Relaxed structures: Nb4AlC3

The amount of Fe in Nb4AlC3 was varied, by putting it in place of one Al atom in cells of 48 and 32 atoms. In each cell the atoms and the lattice relaxed.

Fe substituting for Al in Nb4AlC3 (P63/mmc), 16.7% Fe, spin-polarized, relaxed in r2SCAN:
{"group": "P-62m", "cell": {"a": 5.44, "c": 24.266}, "sites": [["Al", "2c", "1/3", "2/3", 0], ["Al", "3g", 0, 0.3333, 0.5], ["C", "2e", 0, 0, 0.358], ["C", "4h", "1/3", "2/3", 0.358], ["C", "6i", 0, 0.335, 0.1409], ["C", "6i", 0, 0.6669, 0.2498], ["Fe", "1a", 0, 0, 0], ["Nb", "2e", 0, 0, 0.1942], ["Nb", "4h", "1/3", "2/3", 0.1945], ["Nb", "6i", 0, 0.3334, 0.3046], ["Nb", "6i", 0, 0.6667, 0.4069], ["Nb", "6i", 0, 0.6684, 0.0925]]}

Fe substituting for Al in Nb4AlC3 (P63/mmc), 16.7% Fe, spin-polarized, relaxed in PBEsol:
{"group": "P-62m", "cell": {"a": 5.402, "c": 24.093}, "sites": [["Al", "2c", "1/3", "2/3", 0], ["Al", "3g", 0, 0.3333, 0.5], ["C", "2e", 0, 0, 0.3578], ["C", "4h", "1/3", "2/3", 0.3579], ["C", "6i", 0, 0.3357, 0.1406], ["C", "6i", 0, 0.667, 0.2495], ["Fe", "1a", 0, 0, 0], ["Nb", "2e", 0, 0, 0.1939], ["Nb", "4h", "1/3", "2/3", 0.1944], ["Nb", "6i", 0, 0.3334, 0.3044], ["Nb", "6i", 0, 0.6667, 0.4067], ["Nb", "6i", 0, 0.6692, 0.0922]]}

Fe substituting for Al in Nb4AlC3 (P63/mmc), 25% Fe, spin-polarized, relaxed in r2SCAN:
{"group": "P-6m2", "cell": {"a": 3.141, "c": 48.378}, "sites": [["Al", "1b", 0, 0, 0.5], ["Al", "2h", "1/3", "2/3", 0.249], ["C", "2g", 0, 0, 0.1779], ["C", "2g", 0, 0, 0.3201], ["C", "2h", "1/3", "2/3", 0.069], ["C", "2h", "1/3", "2/3", 0.4289], ["C", "2i", "2/3", "1/3", 0.1237], ["C", "2i", "2/3", "1/3", 0.3745], ["Fe", "1a", 0, 0, 0], ["Nb", "2g", 0, 0, 0.0959], ["Nb", "2g", 0, 0, 0.4022], ["Nb", "2h", "1/3", "2/3", 0.1511], ["Nb", "2h", "1/3", "2/3", 0.3468], ["Nb", "2i", "2/3", "1/3", 0.0445], ["Nb", "2i", "2/3", "1/3", 0.2025], ["Nb", "2i", "2/3", "1/3", 0.2957], ["Nb", "2i", "2/3", "1/3", 0.4533]]}

Fe substituting for Al in Nb4AlC3 (P63/mmc), 25% Fe, spin-polarized, relaxed in PBEsol:
{"group": "P-6m2", "cell": {"a": 3.117, "c": 47.736}, "sites": [["Al", "1b", 0, 0, 0.5], ["Al", "2h", "1/3", "2/3", 0.247], ["C", "2g", 0, 0, 0.1753], ["C", "2g", 0, 0, 0.3187], ["C", "2h", "1/3", "2/3", 0.0655], ["C", "2h", "1/3", "2/3", 0.4283], ["C", "2i", "2/3", "1/3", 0.1207], ["C", "2i", "2/3", "1/3", 0.3735], ["Fe", "1a", 0, 0, 0], ["Nb", "2g", 0, 0, 0.0929], ["Nb", "2g", 0, 0, 0.4013], ["Nb", "2h", "1/3", "2/3", 0.1482], ["Nb", "2h", "1/3", "2/3", 0.3456], ["Nb", "2i", "2/3", "1/3", 0.0402], ["Nb", "2i", "2/3", "1/3", 0.2001], ["Nb", "2i", "2/3", "1/3", 0.2941], ["Nb", "2i", "2/3", "1/3", 0.4529]]}

Fe substituting for Al in Nb4AlC3 (P63/mmc), 25% Fe, spin-polarized, relaxed in HSE06:
{"group": "P-6m2", "cell": {"a": 3.123, "c": 48.271}, "sites": [["Al", "1b", 0, 0, 0.5], ["Al", "2h", "1/3", "2/3", 0.2497], ["C", "2g", 0, 0, 0.1786], ["C", "2g", 0, 0, 0.3208], ["C", "2h", "1/3", "2/3", 0.0702], ["C", "2h", "1/3", "2/3", 0.4289], ["C", "2i", "2/3", "1/3", 0.1247], ["C", "2i", "2/3", "1/3", 0.3749], ["Fe", "1a", 0, 0, 0], ["Nb", "2g", 0, 0, 0.097], ["Nb", "2g", 0, 0, 0.4025], ["Nb", "2h", "1/3", "2/3", 0.152], ["Nb", "2h", "1/3", "2/3", 0.3472], ["Nb", "2i", "2/3", "1/3", 0.0459], ["Nb", "2i", "2/3", "1/3", 0.2031], ["Nb", "2i", "2/3", "1/3", 0.2965], ["Nb", "2i", "2/3", "1/3", 0.4533]]}
